Ta4C3P (Pm-3m)

This crystal was built from NbN (Fm-3m) by replacing N by C, then replacing Nb by Ta, then replacing 25% of the C by P in an ordered pattern.

Method
Structure relaxed by LDA in the program GPAW. Relaxed separately: the machine-learned potential PET-OMat-S.

Computing times, on virtual CPUs of a shared server
Method | k-points | One run
LDA (GPAW) | 9×9×9 | 72 s on 2 CPUs
r2SCAN (VASP) | 9×9×9 | not given
PET-OMat-S | n/a | under 1 s on 1 CPU
One run is the wall time to compute the 8-atom cell from scratch, at fixed geometry with those k-points, plus any analysis of its bands, orbitals and charges, which differs between methods.

A machine-learned potential finds that this structure, once disturbed, distorts and gains at least 10 meV per atom. The density of states is a broadened average over interpolated bands, and can be 20% or more from the value at the Fermi level itself. The formation energy's elemental references include diamond-cubic C and orthorhombic P.

Structure
The crystal is cubic (Pm-3m). Its primitive cell in POSCAR format:
Ta4C3P
1.0
0 4.5725 0
0 0 4.5725
4.5725 0 0
P C Ta
1 3 4
Direct
0 0 0
0 0.5 0.5
0.5 0 0.5
0.5 0.5 0
0.5 0.5 0.5
0.5 0 0
0 0.5 0
0 0 0.5

Properties
Method | Formation energy (eV/atom) | Volume per atom (Å³) | Bulk modulus (GPa) | Density of states within 0.4 eV of E_F (states/eV per atom)
LDA | −0.348 | 11.95 | n/a | 0.38
PET-OMat-S | −0.303 | 12.56 | 259 | n/a

It has no band gap in LDA, and the states at the Fermi level are mainly Ta d.

Stability
At 0 K, PET-OMat-S finds it unstable, with imaginary vibration at the zone centre (down to 47i cm⁻¹).